Relaxed structures: BiSbSe2Te

Hydrostatic pressure was applied to BiSbSe2Te. The atoms and the lattice relaxed at each pressure.

BiSbSe2Te (P21/m), relaxed in BEEF-vdW (VASP):
{"group": "P2_1/m", "cell": {"a": 7.401, "b": 4.244, "c": 10.894, "beta": 102.65}, "sites": [["Bi", "2e", 0.1369, 0.75, 0.1864], ["Sb", "2e", 0.3383, 0.75, 0.78], ["Se", "2e", 0.0175, 0.25, 0.3445], ["Se", "2e", 0.4585, 0.25, 0.6512], ["Te", "2e", 0.2538, 0.25, 0.9971]]}

BiSbSe2Te (P21/m), relaxed in vdW-DF-cx (VASP):
{"group": "P2_1/m", "cell": {"a": 7.232, "b": 4.17, "c": 9.969, "beta": 103.87}, "sites": [["Bi", "2e", 0.1497, 0.75, 0.2074], ["Sb", "2e", 0.3389, 0.75, 0.7755], ["Se", "2e", 0.0319, 0.25, 0.3726], ["Se", "2e", 0.4508, 0.25, 0.6247], ["Te", "2e", 0.2569, 0.25, 0.9966]]}

BiSbSe2Te (P21/m), relaxed in r2SCAN+rVV10 (our DFT code):
{"group": "P2_1/m", "cell": {"a": 7.251, "b": 4.172, "c": 10.235, "beta": 103.44}, "sites": [["Bi", "2e", 0.1439, 0.75, 0.1974], ["Sb", "2e", 0.3362, 0.75, 0.7737], ["Se", "2e", 0.0256, 0.25, 0.361], ["Se", "2e", 0.452, 0.25, 0.6345], ["Te", "2e", 0.2555, 0.25, 0.9965]]}

BiSbSe2Te (P21/m), relaxed in HSE06+D3(BJ) (our DFT code):
{"group": "P2_1/m", "cell": {"a": 7.127, "b": 4.109, "c": 9.868, "beta": 103.77}, "sites": [["Bi", "2e", 0.1459, 0.75, 0.2022], ["Sb", "2e", 0.3363, 0.75, 0.7702], ["Se", "2e", 0.03, 0.25, 0.3701], ["Se", "2e", 0.4497, 0.25, 0.6249], ["Te", "2e", 0.2585, 0.25, 0.996]]}

BiSbSe2Te (P21/m), relaxed in sX-LDA (VASP):
{"group": "P2_1/m", "cell": {"a": 7.172, "b": 4.123, "c": 9.975, "beta": 103.63}, "sites": [["Bi", "2e", 0.1437, 0.75, 0.1987], ["Sb", "2e", 0.335, 0.75, 0.7702], ["Se", "2e", 0.0242, 0.25, 0.3647], ["Se", "2e", 0.4485, 0.25, 0.6308], ["Te", "2e", 0.2579, 0.25, 0.9958]]}

BiSbSe2Te (P21/m), relaxed in PBEsol+D3(BJ) (SIESTA):
{"group": "P2_1/m", "cell": {"a": 7.171, "b": 4.138, "c": 9.628, "beta": 104.3}, "sites": [["Bi", "2e", 0.1536, 0.75, 0.2138], ["Sb", "2e", 0.339, 0.75, 0.7715], ["Se", "2e", 0.0377, 0.25, 0.3846], ["Se", "2e", 0.4479, 0.25, 0.6119], ["Te", "2e", 0.2587, 0.25, 0.996]]}

BiSbSe2Te (P21/m), at 1 GPa, relaxed in r2SCAN+D3(BJ) (our DFT code):
{"group": "P2_1/m", "cell": {"a": 7.199, "b": 4.148, "c": 10.05, "beta": 103.65}, "sites": [["Bi", "2e", 0.1467, 0.75, 0.2015], ["Sb", "2e", 0.3364, 0.75, 0.773], ["Se", "2e", 0.0282, 0.25, 0.3662], ["Se", "2e", 0.4505, 0.25, 0.6295], ["Te", "2e", 0.2564, 0.25, 0.9962]]}

BiSbSe2Te (P21/m), at 1 GPa, relaxed in rVV10 (our DFT code):
{"group": "P2_1/m", "cell": {"a": 7.36, "b": 4.246, "c": 10.006, "beta": 104.02}, "sites": [["Bi", "2e", 0.1492, 0.75, 0.2076], ["Sb", "2e", 0.3363, 0.75, 0.7695], ["Se", "2e", 0.0327, 0.25, 0.3745], ["Se", "2e", 0.4501, 0.25, 0.6211], ["Te", "2e", 0.2561, 0.25, 0.9965]]}

BiSbSe2Te (P21/m), at 1 GPa, relaxed in BEEF-vdW (VASP):
{"group": "P2_1/m", "cell": {"a": 7.34, "b": 4.227, "c": 10.28, "beta": 103.52}, "sites": [["Bi", "2e", 0.1443, 0.75, 0.199], ["Sb", "2e", 0.3355, 0.75, 0.7717], ["Se", "2e", 0.0273, 0.25, 0.3639], ["Se", "2e", 0.4519, 0.25, 0.6316], ["Te", "2e", 0.2557, 0.25, 0.9963]]}

BiSbSe2Te (P21/m), at 1 GPa, relaxed in r2SCAN+rVV10 (our DFT code):
{"group": "P2_1/m", "cell": {"a": 7.206, "b": 4.151, "c": 10.056, "beta": 103.65}, "sites": [["Bi", "2e", 0.1464, 0.75, 0.2014], ["Sb", "2e", 0.3364, 0.75, 0.7726], ["Se", "2e", 0.0284, 0.25, 0.3665], ["Se", "2e", 0.4507, 0.25, 0.6291], ["Te", "2e", 0.2565, 0.25, 0.9962]]}

BiSbSe2Te (P21/m), at 1 GPa, relaxed in HSE06+D3(BJ) (our DFT code):
{"group": "P2_1/m", "cell": {"a": 7.087, "b": 4.088, "c": 9.758, "beta": 103.85}, "sites": [["Bi", "2e", 0.1474, 0.75, 0.2045], ["Sb", "2e", 0.3364, 0.75, 0.7695], ["Se", "2e", 0.0319, 0.25, 0.3738], ["Se", "2e", 0.4492, 0.25, 0.6214], ["Te", "2e", 0.2593, 0.25, 0.9958]]}

BiSbSe2Te (P21/m), at 1 GPa, relaxed in PBEsol+D3(BJ) (SIESTA):
{"group": "P2_1/m", "cell": {"a": 7.136, "b": 4.116, "c": 9.567, "beta": 104.31}, "sites": [["Bi", "2e", 0.1539, 0.75, 0.2146], ["Sb", "2e", 0.3395, 0.75, 0.7712], ["Se", "2e", 0.0379, 0.25, 0.3863], ["Se", "2e", 0.4475, 0.25, 0.6101], ["Te", "2e", 0.2587, 0.25, 0.9959]]}

BiSbSe2Te (P21/m), at 2 GPa, relaxed in r2SCAN+D3(BJ) (our DFT code):
{"group": "P2_1/m", "cell": {"a": 7.16, "b": 4.127, "c": 9.922, "beta": 103.77}, "sites": [["Bi", "2e", 0.1482, 0.75, 0.2042], ["Sb", "2e", 0.3368, 0.75, 0.7724], ["Se", "2e", 0.03, 0.25, 0.37], ["Se", "2e", 0.4497, 0.25, 0.6256], ["Te", "2e", 0.2571, 0.25, 0.996]]}

BiSbSe2Te (P21/m), at 2 GPa, relaxed in rVV10 (our DFT code):
{"group": "P2_1/m", "cell": {"a": 7.317, "b": 4.221, "c": 9.908, "beta": 104.12}, "sites": [["Bi", "2e", 0.1505, 0.75, 0.2095], ["Sb", "2e", 0.3368, 0.75, 0.7695], ["Se", "2e", 0.0342, 0.25, 0.3773], ["Se", "2e", 0.4495, 0.25, 0.6184], ["Te", "2e", 0.2568, 0.25, 0.9964]]}

BiSbSe2Te (P21/m), at 2 GPa, relaxed in BEEF-vdW (VASP):
{"group": "P2_1/m", "cell": {"a": 7.292, "b": 4.205, "c": 10.092, "beta": 103.74}, "sites": [["Bi", "2e", 0.1473, 0.75, 0.2034], ["Sb", "2e", 0.3361, 0.75, 0.7714], ["Se", "2e", 0.0302, 0.25, 0.3693], ["Se", "2e", 0.4505, 0.25, 0.6263], ["Te", "2e", 0.2567, 0.25, 0.9961]]}

BiSbSe2Te (P21/m), at 2 GPa, relaxed in r2SCAN+rVV10 (our DFT code):
{"group": "P2_1/m", "cell": {"a": 7.166, "b": 4.132, "c": 9.93, "beta": 103.77}, "sites": [["Bi", "2e", 0.1482, 0.75, 0.2041], ["Sb", "2e", 0.3367, 0.75, 0.7721], ["Se", "2e", 0.0303, 0.25, 0.3703], ["Se", "2e", 0.4498, 0.25, 0.6252], ["Te", "2e", 0.2572, 0.25, 0.996]]}

BiSbSe2Te (P21/m), at 2 GPa, relaxed in HSE06+D3(BJ) (our DFT code):
{"group": "P2_1/m", "cell": {"a": 7.048, "b": 4.069, "c": 9.671, "beta": 103.91}, "sites": [["Bi", "2e", 0.1487, 0.75, 0.2061], ["Sb", "2e", 0.3364, 0.75, 0.7689], ["Se", "2e", 0.0335, 0.25, 0.3766], ["Se", "2e", 0.4485, 0.25, 0.6185], ["Te", "2e", 0.2599, 0.25, 0.9955]]}

BiSbSe2Te (P21/m), at 2 GPa, relaxed in PBEsol+D3(BJ) (SIESTA):
{"group": "P2_1/m", "cell": {"a": 7.101, "b": 4.095, "c": 9.518, "beta": 104.36}, "sites": [["Bi", "2e", 0.1547, 0.75, 0.2152], ["Sb", "2e", 0.3394, 0.75, 0.771], ["Se", "2e", 0.0389, 0.25, 0.3877], ["Se", "2e", 0.4467, 0.25, 0.6085], ["Te", "2e", 0.2589, 0.25, 0.9957]]}

BiSbSe2Te (P21/m), at 3 GPa, relaxed in r2SCAN+D3(BJ) (our DFT code):
{"group": "P2_1/m", "cell": {"a": 7.124, "b": 4.108, "c": 9.824, "beta": 103.86}, "sites": [["Bi", "2e", 0.1495, 0.75, 0.2062], ["Sb", "2e", 0.3372, 0.75, 0.772], ["Se", "2e", 0.0315, 0.25, 0.3729], ["Se", "2e", 0.449, 0.25, 0.6227], ["Te", "2e", 0.2576, 0.25, 0.9959]]}

BiSbSe2Te (P21/m), at 3 GPa, relaxed in rVV10 (our DFT code):
{"group": "P2_1/m", "cell": {"a": 7.278, "b": 4.198, "c": 9.828, "beta": 104.18}, "sites": [["Bi", "2e", 0.1515, 0.75, 0.2109], ["Sb", "2e", 0.3372, 0.75, 0.7696], ["Se", "2e", 0.0353, 0.25, 0.3795], ["Se", "2e", 0.449, 0.25, 0.6163], ["Te", "2e", 0.2573, 0.25, 0.9963]]}

BiSbSe2Te (P21/m), at 3 GPa, relaxed in BEEF-vdW (VASP):
{"group": "P2_1/m", "cell": {"a": 7.248, "b": 4.182, "c": 9.973, "beta": 103.86}, "sites": [["Bi", "2e", 0.1488, 0.75, 0.2058], ["Sb", "2e", 0.3367, 0.75, 0.7712], ["Se", "2e", 0.0319, 0.25, 0.3728], ["Se", "2e", 0.4499, 0.25, 0.623], ["Te", "2e", 0.2576, 0.25, 0.9959]]}

BiSbSe2Te (P21/m), at 3 GPa, relaxed in vdW-DF-cx (VASP):
{"group": "P2_1/m", "cell": {"a": 7.119, "b": 4.105, "c": 9.677, "beta": 104.12}, "sites": [["Bi", "2e", 0.1526, 0.75, 0.2123], ["Sb", "2e", 0.3391, 0.75, 0.7725], ["Se", "2e", 0.0363, 0.25, 0.382], ["Se", "2e", 0.4484, 0.25, 0.6145], ["Te", "2e", 0.2584, 0.25, 0.996]]}

BiSbSe2Te (P21/m), at 3 GPa, relaxed in r2SCAN+rVV10 (our DFT code):
{"group": "P2_1/m", "cell": {"a": 7.131, "b": 4.112, "c": 9.834, "beta": 103.86}, "sites": [["Bi", "2e", 0.1494, 0.75, 0.2061], ["Sb", "2e", 0.337, 0.75, 0.7717], ["Se", "2e", 0.0317, 0.25, 0.3732], ["Se", "2e", 0.4491, 0.25, 0.6223], ["Te", "2e", 0.2577, 0.25, 0.9959]]}

BiSbSe2Te (P21/m), at 3 GPa, relaxed in HSE06+D3(BJ) (our DFT code):
{"group": "P2_1/m", "cell": {"a": 7.015, "b": 4.05, "c": 9.6, "beta": 103.97}, "sites": [["Bi", "2e", 0.1496, 0.75, 0.2074], ["Sb", "2e", 0.3366, 0.75, 0.7686], ["Se", "2e", 0.0348, 0.25, 0.3788], ["Se", "2e", 0.4481, 0.25, 0.6163], ["Te", "2e", 0.2605, 0.25, 0.9954]]}

BiSbSe2Te (P21/m), at 3 GPa, relaxed in sX-LDA (VASP):
{"group": "P2_1/m", "cell": {"a": 7.055, "b": 4.07, "c": 9.622, "beta": 103.99}, "sites": [["Bi", "2e", 0.1486, 0.75, 0.2055], ["Sb", "2e", 0.3351, 0.75, 0.7672], ["Se", "2e", 0.0311, 0.25, 0.3761], ["Se", "2e", 0.4464, 0.25, 0.6188], ["Te", "2e", 0.2611, 0.25, 0.9948]]}

BiSbSe2Te (P21/m), at 3 GPa, relaxed in PBEsol+D3(BJ) (SIESTA):
{"group": "P2_1/m", "cell": {"a": 7.067, "b": 4.076, "c": 9.476, "beta": 104.34}, "sites": [["Bi", "2e", 0.1549, 0.75, 0.2153], ["Sb", "2e", 0.3394, 0.75, 0.7705], ["Se", "2e", 0.0395, 0.25, 0.3888], ["Se", "2e", 0.4465, 0.25, 0.6072], ["Te", "2e", 0.2594, 0.25, 0.9954]]}
